Relaxed structures: NiTe

Biaxial strain was applied to NiTe in the (0001) plane. Positive strain is tensile. The atoms and the rest of the lattice relaxed, so that the only stress is the imposed one.

NiTe (P63/mmc), -1% biaxial strain in the (0001) plane, relaxed in PBEsol (VASP):
{"group": "P6_3/mmc", "cell": {"a": 3.932, "c": 5.231}, "sites": [["Ni", "2a", 0, 0, 0], ["Te", "2c", "1/3", "2/3", 0.25]]}

NiTe (P63/mmc), -1.5% biaxial strain in the (0001) plane, relaxed in PBEsol (VASP):
{"group": "P6_3/mmc", "cell": {"a": 3.913, "c": 5.258}, "sites": [["Ni", "2a", 0, 0, 0], ["Te", "2c", "1/3", "2/3", 0.25]]}

NiTe (P63/mmc), -1.5% biaxial strain in the (0001) plane, other dimensions held, relaxed in PBEsol (VASP):
{"group": "P6_3/mmc", "cell": {"a": 3.913, "c": 5.18}, "sites": [["Ni", "2a", 0, 0, 0], ["Te", "2c", "1/3", "2/3", 0.25]]}
